Cubic ScNi3Al4 from first principles

This crystal was modelled from ScAl (Pm-3m) by replacing 75% of the Sc by Ni in an ordered pattern.

The geometry is from PBEsol (VASP, 450 eV cutoff) under symmetry constraints. Single-point runs followed with r2SCAN (VASP). Values from LDA (GPAW) follow a separate relaxation.

Computing times, on virtual CPUs of a shared Intel Xeon server
Method | k-points | One run
PBEsol (VASP) | 8×8×8 | not given
LDA (GPAW) | 8×8×8 | 1.7 min on 2 CPUs
r2SCAN (VASP) | 8×8×8 | not given
One run is the wall time to compute the 8-atom cell from scratch, at fixed geometry with those k-points, plus any analysis of its bands, orbitals and charges, which differs between methods.

A machine-learned potential finds that this structure, once disturbed, distorts and gains at least 145 meV per atom. The properties listed below are for a state with no moment on Ni. The density of states is a broadened average over interpolated bands, and can be 20% or more from the value at the Fermi level itself.

Formation energy (eV/atom): PBEsol gives −0.317, LDA gives −0.333
Volume per atom (Å³): PBEsol gives 13.58, LDA gives 13.14
Density of states within 0.4 eV of E_F (states/eV per atom): PBEsol gives 0.82, r2SCAN gives 0.75, LDA gives 0.80

It has no band gap in PBEsol, and the states at the Fermi level are mainly Ni d and Sc d.

At 0 K, PBEsol finds it unstable, with imaginary vibration at the zone centre (down to 76i cm⁻¹).

data_ScNi3Al4
_symmetry_space_group_name_H-M 'Im-3m'
_symmetry_Int_Tables_number 229
_cell_length_a 6.012
_cell_length_b 6.012
_cell_length_c 6.012
_cell_angle_alpha 90
_cell_angle_beta 90
_cell_angle_gamma 90
loop_
_atom_site_label
_atom_site_fract_x
_atom_site_fract_y
_atom_site_fract_z
Al1 0.25 0.25 0.25
Ni1 0 0 0.5
Sc1 0 0 0